Relaxed structures: PdSb2

In PdSb2, every Sb atom was replaced by As or Sn. Each began in the structure of PdSb2, and the atoms and the lattice relaxed within its symmetry.

PdSb2 (Pnnm), relaxed in PBEsol (our DFT code):
{"group": "Pnnm", "cell": {"a": 5.277, "b": 6.545, "c": 4.06}, "sites": [["Pd", "2a", 0, 0, 0], ["Sb", "4g", 0.214, 0.3646, 0]]}

PdSb2 (Pnnm), relaxed in optB88-vdW (VASP):
{"group": "Pnnm", "cell": {"a": 5.42, "b": 6.661, "c": 4.084}, "sites": [["Pd", "2a", 0, 0, 0], ["Sb", "4g", 0.2113, 0.365, 0]]}

PdSb2 (Pnnm), relaxed in vdW-DF2 (VASP):
{"group": "Pnnm", "cell": {"a": 5.631, "b": 6.906, "c": 4.229}, "sites": [["Pd", "2a", 0, 0, 0], ["Sb", "4g", 0.209, 0.3671, 0]]}

PdSb2 (Pnnm), relaxed in r2SCAN+rVV10 (VASP):
{"group": "Pnnm", "cell": {"a": 5.357, "b": 6.557, "c": 4.045}, "sites": [["Pd", "2a", 0, 0, 0], ["Sb", "4g", 0.2114, 0.3659, 0]]}

PdSb2 (Pnnm), relaxed in HSE06 (our DFT code):
{"group": "Pnnm", "cell": {"a": 5.265, "b": 6.545, "c": 4.093}, "sites": [["Pd", "2a", 0, 0, 0], ["Sb", "4g", 0.2139, 0.3657, 0]]}

PdSb2 (Pnnm), relaxed in HSEsol (our DFT code):
{"group": "Pnnm", "cell": {"a": 5.215, "b": 6.487, "c": 4.058}, "sites": [["Pd", "2a", 0, 0, 0], ["Sb", "4g", 0.2143, 0.3654, 0]]}

PdSb2 (Pnnm), relaxed in LDA (SIESTA):
{"group": "Pnnm", "cell": {"a": 5.334, "b": 6.545, "c": 4.004}, "sites": [["Pd", "2a", 0, 0, 0], ["Sb", "4g", 0.2111, 0.3647, 0]]}

PdAs2 (Pnnm), relaxed in PBEsol (our DFT code):
{"group": "Pnnm", "cell": {"a": 4.815, "b": 6.023, "c": 3.821}, "sites": [["As", "4g", 0.2013, 0.3769, 0], ["Pd", "2a", 0, 0, 0]]}

PdAs2 (Pnnm), relaxed in optB88-vdW (VASP):
{"group": "Pnnm", "cell": {"a": 4.956, "b": 6.142, "c": 3.844}, "sites": [["As", "4g", 0.1982, 0.3769, 0], ["Pd", "2a", 0, 0, 0]]}

PdAs2 (Pnnm), relaxed in vdW-DF2 (VASP):
{"group": "Pnnm", "cell": {"a": 5.15, "b": 6.365, "c": 3.967}, "sites": [["As", "4g", 0.1949, 0.3786, 0], ["Pd", "2a", 0, 0, 0]]}

PdAs2 (Pnnm), relaxed in r2SCAN+rVV10 (VASP):
{"group": "Pnnm", "cell": {"a": 4.862, "b": 6.047, "c": 3.812}, "sites": [["As", "4g", 0.1982, 0.3782, 0], ["Pd", "2a", 0, 0, 0]]}

PdSn2 (Pnnm), relaxed in PBEsol (our DFT code):
{"group": "Pnnm", "cell": {"a": 6.407, "b": 6.472, "c": 3.197}, "sites": [["Pd", "2a", 0, 0, 0], ["Sn", "4g", 0.1875, 0.3703, 0]]}

PdSn2 (Pnnm), relaxed in optB88-vdW (VASP):
{"group": "Pnnm", "cell": {"a": 6.463, "b": 6.583, "c": 3.288}, "sites": [["Pd", "2a", 0, 0, 0], ["Sn", "4g", 0.1886, 0.3705, 0]]}

PdSn2 (Pnnm), relaxed in r2SCAN+rVV10 (VASP):
{"group": "Pnnm", "cell": {"a": 6.41, "b": 6.489, "c": 3.214}, "sites": [["Pd", "2a", 0, 0, 0], ["Sn", "4g", 0.1876, 0.3717, 0]]}

PdSn2 (Pnnm), relaxed in HSE06 (our DFT code):
{"group": "Pnnm", "cell": {"a": 6.421, "b": 6.481, "c": 3.241}, "sites": [["Pd", "2a", 0, 0, 0], ["Sn", "4g", 0.1255, 0.6905, 0.5]]}

PdSn2 (Pnnm), relaxed in HSEsol (our DFT code):
{"group": "Pnnm", "cell": {"a": 6.366, "b": 6.417, "c": 3.2}, "sites": [["Pd", "2a", 0, 0, 0], ["Sn", "4g", 0.1259, 0.6899, 0.5]]}

PdSn2 (Pnnm), relaxed in LDA (SIESTA):
{"group": "Pnnm", "cell": {"a": 6.383, "b": 6.459, "c": 3.18}, "sites": [["Pd", "2a", 0, 0, 0], ["Sn", "4g", 0.1864, 0.3702, 0]]}
